Relaxed structures: Sn

A uniaxial stress strained pure Sn along [001]. Positive strain is tensile. The atoms and the rest of the lattice relaxed, so that the only stress is the imposed one.

Sn (Fd-3m), -0.8% uniaxial strain along [001], relaxed in r2SCAN (VASP):
{"group": "I4_1/amd", "origin": 2, "cell": {"a": 4.657, "c": 6.515}, "sites": [["Sn", "4a", 0, 0.25, 0.875]]}

Sn (Fd-3m), -0.8% uniaxial strain along [001], relaxed in TM (VASP):
{"group": "I4_1/amd", "origin": 2, "cell": {"a": 4.61, "c": 6.448}, "sites": [["Sn", "4a", 0, 0.25, 0.875]]}

Sn (Fd-3m), +0.8% uniaxial strain along [001], relaxed in r2SCAN (VASP):
{"group": "I4_1/amd", "origin": 2, "cell": {"a": 4.632, "c": 6.62}, "sites": [["Sn", "4a", 0, 0.25, 0.875]]}

Sn (Fd-3m), +0.8% uniaxial strain along [001], relaxed in TM (VASP):
{"group": "I4_1/amd", "origin": 2, "cell": {"a": 4.586, "c": 6.552}, "sites": [["Sn", "4a", 0, 0.25, 0.875]]}

Sn (Fd-3m), +1.6% uniaxial strain along [001], relaxed in r2SCAN (VASP):
{"group": "I4_1/amd", "origin": 2, "cell": {"a": 4.621, "c": 6.673}, "sites": [["Sn", "4a", 0, 0.25, 0.875]]}

Sn (Fd-3m), +1.6% uniaxial strain along [001], relaxed in TM (VASP):
{"group": "I4_1/amd", "origin": 2, "cell": {"a": 4.573, "c": 6.604}, "sites": [["Sn", "4a", 0, 0.25, 0.875]]}

Sn (Fd-3m), +1.6% uniaxial strain along [001], other dimensions held, relaxed in r2SCAN (VASP):
{"group": "I4_1/amd", "origin": 2, "cell": {"a": 4.644, "c": 6.673}, "sites": [["Sn", "4a", 0, 0.25, 0.875]]}

Sn (Fd-3m), +1.6% uniaxial strain along [001], other dimensions held, relaxed in TM (VASP):
{"group": "I4_1/amd", "origin": 2, "cell": {"a": 4.596, "c": 6.604}, "sites": [["Sn", "4a", 0, 0.25, 0.875]]}
